Relaxed structures: C4H10N4O2

Shear strain was applied to C4H10N4O2 between [010] and [001]. The strain is the decrease of the right angle between them, in hundredths of a radian. Only the atoms relaxed in the strained cells.

C4H10N4O2 (P21/c), +1.8% shear strain between [010] and [001], relaxed in HSE06+D3 (VASP):
{"group": "P-1", "cell": {"a": 4.958, "b": 4.988, "c": 13.101, "alpha": 90.95, "beta": 100.73, "gamma": 90.21}, "sites": [["C", "2i", 0.0524, 0.0456, 0.5555], ["C", "2i", 0.1999, 0.3896, 0.8918], ["C", "2i", 0.2926, 0.8902, 0.6094], ["C", "2i", 0.4449, 0.5453, 0.9453], ["H", "2i", 0.1004, 0.6025, 0.2373], ["H", "2i", 0.111, 0.972, 0.3992], ["H", "2i", 0.1127, 0.2571, 0.5585], ["H", "2i", 0.1487, 0.6377, 0.7691], ["H", "2i", 0.1646, 0.0566, 0.0655], ["H", "2i", 0.3363, 0.1381, 0.7349], ["H", "2i", 0.3399, 0.5538, 0.4339], ["H", "2i", 0.3879, 0.7569, 0.9455], ["H", "2i", 0.396, 0.4729, 0.102], ["H", "2i", 0.4139, 0.0985, 0.2596], ["N", "2i", 0.0935, 0.4563, 0.7923], ["N", "2i", 0.1108, 0.1966, 0.9401], ["N", "2i", 0.3856, 0.6982, 0.5599], ["N", "2i", 0.3925, 0.9568, 0.7105], ["O", "2i", 0.1197, 0.9332, 0.1186], ["O", "2i", 0.3883, 0.4295, 0.3804]]}

C4H10N4O2 (P21/c), +1.8% shear strain between [010] and [001], relaxed in rVV10 (our DFT code):
{"group": "P-1", "cell": {"a": 4.98, "b": 5.019, "c": 12.968, "alpha": 90.96, "beta": 99.61, "gamma": 90.22}, "sites": [["C", "2i", 0.0513, 0.0485, 0.556], ["C", "2i", 0.1984, 0.3975, 0.8912], ["C", "2i", 0.2931, 0.897, 0.6103], ["C", "2i", 0.4452, 0.5489, 0.9451], ["H", "2i", 0.1038, 0.5836, 0.2376], ["H", "2i", 0.1092, 0.2609, 0.5571], ["H", "2i", 0.1126, 0.9688, 0.397], ["H", "2i", 0.1483, 0.6552, 0.7697], ["H", "2i", 0.1685, 0.0541, 0.0665], ["H", "2i", 0.3358, 0.1547, 0.7347], ["H", "2i", 0.3365, 0.5517, 0.4328], ["H", "2i", 0.3906, 0.7612, 0.9477], ["H", "2i", 0.3957, 0.4681, 0.1043], ["H", "2i", 0.4119, 0.0807, 0.2586], ["N", "2i", 0.0925, 0.4702, 0.791], ["N", "2i", 0.1093, 0.2004, 0.9397], ["N", "2i", 0.386, 0.7011, 0.5605], ["N", "2i", 0.3921, 0.9695, 0.7123], ["O", "2i", 0.1274, 0.9264, 0.1206], ["O", "2i", 0.3821, 0.4239, 0.3779]]}

C4H10N4O2 (P21/c), +1.8% shear strain between [010] and [001], relaxed in r2SCAN+D3(BJ) (our DFT code):
{"group": "P-1", "cell": {"a": 4.792, "b": 5.116, "c": 12.896, "alpha": 90.96, "beta": 98.77, "gamma": 90.23}, "sites": [["C", "2i", 0.0525, 0.0469, 0.5557], ["C", "2i", 0.1977, 0.3914, 0.8917], ["C", "2i", 0.2938, 0.8918, 0.6097], ["C", "2i", 0.4441, 0.5468, 0.9453], ["H", "2i", 0.1068, 0.6038, 0.2369], ["H", "2i", 0.1188, 0.9625, 0.3974], ["H", "2i", 0.12, 0.2517, 0.5564], ["H", "2i", 0.1435, 0.6372, 0.7687], ["H", "2i", 0.1687, 0.0557, 0.0658], ["H", "2i", 0.336, 0.5526, 0.4336], ["H", "2i", 0.3394, 0.1376, 0.7356], ["H", "2i", 0.3801, 0.7516, 0.948], ["H", "2i", 0.3892, 0.4628, 0.1038], ["H", "2i", 0.4094, 0.0996, 0.2596], ["N", "2i", 0.0908, 0.4575, 0.7917], ["N", "2i", 0.1082, 0.1984, 0.9404], ["N", "2i", 0.3876, 0.6999, 0.5597], ["N", "2i", 0.3932, 0.9578, 0.7114], ["O", "2i", 0.1261, 0.9307, 0.1194], ["O", "2i", 0.3829, 0.427, 0.3794]]}

C4H10N4O2 (P21/c), +3.6% shear strain between [010] and [001], relaxed in HSE06+D3 (VASP):
{"group": "P-1", "cell": {"a": 4.958, "b": 4.989, "c": 13.102, "alpha": 91.91, "beta": 100.73, "gamma": 90.42}, "sites": [["C", "2i", 0.0506, 0.0454, 0.556], ["C", "2i", 0.1959, 0.3895, 0.8925], ["C", "2i", 0.2884, 0.8901, 0.6099], ["C", "2i", 0.4434, 0.5452, 0.9458], ["H", "2i", 0.1081, 0.6047, 0.2355], ["H", "2i", 0.1125, 0.2571, 0.5607], ["H", "2i", 0.115, 0.9724, 0.3999], ["H", "2i", 0.1401, 0.6377, 0.7712], ["H", "2i", 0.167, 0.0578, 0.0651], ["H", "2i", 0.3288, 0.1382, 0.7368], ["H", "2i", 0.3424, 0.5527, 0.4335], ["H", "2i", 0.3883, 0.7569, 0.9475], ["H", "2i", 0.3998, 0.4735, 0.1026], ["H", "2i", 0.4219, 0.0974, 0.258], ["N", "2i", 0.0859, 0.4563, 0.7939], ["N", "2i", 0.1087, 0.1959, 0.9402], ["N", "2i", 0.3832, 0.6985, 0.56], ["N", "2i", 0.3848, 0.9566, 0.7118], ["O", "2i", 0.1242, 0.9346, 0.1179], ["O", "2i", 0.3931, 0.4283, 0.3798]]}

C4H10N4O2 (P21/c), +3.6% shear strain between [010] and [001], relaxed in rVV10 (our DFT code):
{"group": "P-1", "cell": {"a": 4.98, "b": 5.019, "c": 12.969, "alpha": 91.91, "beta": 99.6, "gamma": 90.44}, "sites": [["C", "2i", 0.0495, 0.0482, 0.5565], ["C", "2i", 0.1943, 0.3974, 0.892], ["C", "2i", 0.2887, 0.8967, 0.611], ["C", "2i", 0.4436, 0.5489, 0.9456], ["H", "2i", 0.1088, 0.2607, 0.5595], ["H", "2i", 0.1112, 0.5856, 0.2357], ["H", "2i", 0.117, 0.9696, 0.3977], ["H", "2i", 0.1407, 0.655, 0.7719], ["H", "2i", 0.1709, 0.0555, 0.0661], ["H", "2i", 0.3277, 0.1542, 0.7369], ["H", "2i", 0.339, 0.5505, 0.4324], ["H", "2i", 0.3908, 0.7613, 0.9499], ["H", "2i", 0.3997, 0.4683, 0.1049], ["H", "2i", 0.42, 0.0798, 0.2567], ["N", "2i", 0.0852, 0.4701, 0.7928], ["N", "2i", 0.1071, 0.1999, 0.9399], ["N", "2i", 0.3836, 0.7013, 0.5606], ["N", "2i", 0.3842, 0.9689, 0.7139], ["O", "2i", 0.1319, 0.9279, 0.1199], ["O", "2i", 0.387, 0.4228, 0.3772]]}

C4H10N4O2 (P21/c), +3.6% shear strain between [010] and [001], relaxed in r2SCAN+D3(BJ) (our DFT code):
{"group": "P-1", "cell": {"a": 4.792, "b": 5.116, "c": 12.897, "alpha": 91.92, "beta": 98.76, "gamma": 90.45}, "sites": [["C", "2i", 0.0507, 0.0468, 0.5562], ["C", "2i", 0.1937, 0.391, 0.8924], ["C", "2i", 0.2894, 0.8918, 0.6103], ["C", "2i", 0.4426, 0.5466, 0.9458], ["H", "2i", 0.1143, 0.6065, 0.2353], ["H", "2i", 0.1196, 0.2517, 0.5587], ["H", "2i", 0.1229, 0.9629, 0.398], ["H", "2i", 0.1356, 0.6363, 0.7708], ["H", "2i", 0.171, 0.0573, 0.0655], ["H", "2i", 0.3308, 0.1374, 0.7377], ["H", "2i", 0.3387, 0.5515, 0.4333], ["H", "2i", 0.3804, 0.7515, 0.95], ["H", "2i", 0.3929, 0.4635, 0.1043], ["H", "2i", 0.4177, 0.0982, 0.2579], ["N", "2i", 0.0833, 0.4568, 0.7933], ["N", "2i", 0.1062, 0.1976, 0.9405], ["N", "2i", 0.3851, 0.9576, 0.7129], ["N", "2i", 0.3855, 0.7004, 0.5597], ["O", "2i", 0.1304, 0.9327, 0.1188], ["O", "2i", 0.3877, 0.4255, 0.3788]]}

C4H10N4O2 (P21/c), +5.4% shear strain between [010] and [001], relaxed in HSE06+D3 (VASP):
{"group": "P-1", "cell": {"a": 4.958, "b": 4.99, "c": 13.105, "alpha": 92.86, "beta": 100.72, "gamma": 90.63}, "sites": [["C", "2i", 0.0488, 0.0452, 0.5564], ["C", "2i", 0.192, 0.3892, 0.8933], ["C", "2i", 0.284, 0.8898, 0.6105], ["C", "2i", 0.442, 0.5449, 0.9462], ["H", "2i", 0.1122, 0.257, 0.5631], ["H", "2i", 0.1158, 0.6069, 0.2335], ["H", "2i", 0.1193, 0.973, 0.4007], ["H", "2i", 0.1321, 0.6372, 0.7733], ["H", "2i", 0.1693, 0.0591, 0.0648], ["H", "2i", 0.3198, 0.1374, 0.7388], ["H", "2i", 0.345, 0.5516, 0.4332], ["H", "2i", 0.3889, 0.7569, 0.9494], ["H", "2i", 0.4035, 0.4747, 0.1032], ["H", "2i", 0.4306, 0.0966, 0.2563], ["N", "2i", 0.0783, 0.4559, 0.7956], ["N", "2i", 0.1066, 0.1952, 0.9403], ["N", "2i", 0.3764, 0.9558, 0.7132], ["N", "2i", 0.3812, 0.699, 0.56], ["O", "2i", 0.1286, 0.9361, 0.1173], ["O", "2i", 0.3978, 0.4269, 0.3793]]}

C4H10N4O2 (P21/c), +5.4% shear strain between [010] and [001], relaxed in rVV10 (our DFT code):
{"group": "P-1", "cell": {"a": 4.98, "b": 5.02, "c": 12.971, "alpha": 92.87, "beta": 99.6, "gamma": 90.67}, "sites": [["C", "2i", 0.0476, 0.0478, 0.557], ["C", "2i", 0.1904, 0.3973, 0.8929], ["C", "2i", 0.2842, 0.8961, 0.6117], ["C", "2i", 0.4421, 0.5488, 0.9461], ["H", "2i", 0.1084, 0.2605, 0.5621], ["H", "2i", 0.1183, 0.588, 0.2338], ["H", "2i", 0.1213, 0.9705, 0.3985], ["H", "2i", 0.1337, 0.6542, 0.7739], ["H", "2i", 0.1731, 0.0569, 0.0657], ["H", "2i", 0.3195, 0.1532, 0.7391], ["H", "2i", 0.3417, 0.5495, 0.4321], ["H", "2i", 0.3912, 0.7614, 0.952], ["H", "2i", 0.4036, 0.4688, 0.1055], ["H", "2i", 0.4282, 0.0792, 0.2549], ["N", "2i", 0.0781, 0.4697, 0.7945], ["N", "2i", 0.1048, 0.1995, 0.9401], ["N", "2i", 0.3762, 0.9679, 0.7154], ["N", "2i", 0.3811, 0.7013, 0.5607], ["O", "2i", 0.1363, 0.9294, 0.1191], ["O", "2i", 0.3921, 0.422, 0.3765]]}

C4H10N4O2 (P21/c), +5.4% shear strain between [010] and [001], relaxed in r2SCAN+D3(BJ) (our DFT code):
{"group": "P-1", "cell": {"a": 4.792, "b": 5.117, "c": 12.899, "alpha": 92.88, "beta": 98.76, "gamma": 90.68}, "sites": [["C", "2i", 0.0487, 0.0465, 0.5567], ["C", "2i", 0.1897, 0.3904, 0.8931], ["C", "2i", 0.2847, 0.8915, 0.6109], ["C", "2i", 0.4412, 0.5463, 0.9462], ["H", "2i", 0.1189, 0.2516, 0.5613], ["H", "2i", 0.1216, 0.6097, 0.2336], ["H", "2i", 0.1274, 0.9638, 0.3987], ["H", "2i", 0.1275, 0.6354, 0.7729], ["H", "2i", 0.173, 0.0591, 0.0652], ["H", "2i", 0.3221, 0.1369, 0.7397], ["H", "2i", 0.3415, 0.5504, 0.433], ["H", "2i", 0.3809, 0.7514, 0.9519], ["H", "2i", 0.3965, 0.4645, 0.1048], ["H", "2i", 0.4263, 0.0972, 0.2563], ["N", "2i", 0.0759, 0.4559, 0.7949], ["N", "2i", 0.1043, 0.1966, 0.9406], ["N", "2i", 0.3767, 0.9571, 0.7143], ["N", "2i", 0.3831, 0.7007, 0.5598], ["O", "2i", 0.1344, 0.935, 0.1182], ["O", "2i", 0.3929, 0.4244, 0.3782]]}
